Relaxed structures: Pb2CdO2Cl2

In Pb2CdO2Cl2, a fraction x of the Cl atoms was replaced by Br. Every composition used one cell of 14 atoms with 4 of these sites, and the atoms and the lattice relaxed.

Pb2CdO2Cl2 (C2/m), relaxed in r2SCAN+rVV10:
{"group": "C2/m", "cell": {"a": 12.288, "b": 3.808, "c": 7.676, "beta": 123.52}, "sites": [["Cd", "2a", 0, 0, 0], ["Cl", "4i", 0.0679, 0.5, 0.2985], ["O", "4i", 0.1947, 0, 0.0688], ["Pb", "4i", 0.183, 0, 0.7587]]}

Pb2CdO2Cl2 (C2/m), relaxed in rVV10:
{"group": "C2/m", "cell": {"a": 12.388, "b": 3.904, "c": 7.613, "beta": 122.62}, "sites": [["Cd", "2a", 0, 0, 0], ["Cl", "4i", 0.0658, 0.5, 0.3078], ["O", "4i", 0.1933, 0, 0.071], ["Pb", "4i", 0.1861, 0, 0.7537]]}

Pb4Cd2O4BrCl3 (P1), relaxed in rVV10:
14
Lattice="6.2086 -1.9589 0.0006 2.0528 1.9576 6.4988 0.0002 -7.8348 0.0013" pbc="T T T"
Cd 6.203 -9.765 0.043
Cd 6.201 -5.906 0.035
O 2.103 -3.923 0.447
O 2.111 -7.829 0.463
Pb 2.892 -5.864 1.575
Pb 2.877 -1.969 1.567
Cl 5.752 -7.834 2.005
Cl 5.748 -3.918 1.991
Br 2.508 0.002 4.425
Cl 2.521 -3.921 4.526
Pb 5.384 -5.873 4.924
Pb 5.376 -1.965 4.913
O 6.153 0.002 6.045
O 6.156 -3.922 6.05

Pb2CdO2BrCl (P-1), relaxed in rVV10:
{"group": "P-1", "cell": {"a": 6.525, "b": 7.165, "c": 7.867, "alpha": 105.95, "beta": 107.52, "gamma": 100.88}, "sites": [["Br", "2i", 0.1798, 0.3186, 0.6251], ["Cd", "2i", 0.0001, 0.001, 0.2431], ["Cl", "2i", 0.176, 0.3037, 0.1195], ["O", "2i", 0.3165, 0.932, 0.3111], ["O", "2i", 0.3168, 0.9309, 0.813], ["Pb", "2i", 0.3851, 0.7609, 0.5359], ["Pb", "2i", 0.3863, 0.7612, 0.0375]]}

Pb4Cd2O4Br3Cl (P1), relaxed in rVV10:
14
Lattice="6.2336 -1.9745 -0.0311 2.0255 1.9738 6.6392 0.0001 -7.8976 0.0008" pbc="T T T"
O 2.118 -7.894 0.44
O 2.113 -3.953 0.43
Pb 2.901 -5.915 1.56
Pb 2.889 -1.982 1.552
Br 5.765 -7.897 2.087
Br 5.755 -3.95 2.075
Br 2.489 0.002 4.51
Cl 2.502 -3.952 4.632
Pb 5.365 -5.92 5.058
Pb 5.359 -1.98 5.05
O 6.146 -3.953 6.168
O 6.143 0.003 6.162
Cd 2.032 -5.896 6.607
Cd 2.031 -2.003 6.601

Pb2CdO2Br2 (C2/m), relaxed in r2SCAN+rVV10:
{"group": "C2/m", "cell": {"a": 12.371, "b": 3.88, "c": 7.97, "beta": 123.25}, "sites": [["Br", "4i", 0.0708, 0.5, 0.3086], ["Cd", "2a", 0, 0, 0], ["O", "4i", 0.1935, 0, 0.065], ["Pb", "4i", 0.1864, 0, 0.7704]]}

Pb2CdO2Br2 (C2/m), relaxed in rVV10:
{"group": "C2/m", "cell": {"a": 12.489, "b": 3.966, "c": 7.956, "beta": 122.52}, "sites": [["Br", "4i", 0.0691, 0.5, 0.3171], ["Cd", "2a", 0, 0, 0], ["O", "4i", 0.1922, 0, 0.0667], ["Pb", "4i", 0.1887, 0, 0.7665]]}
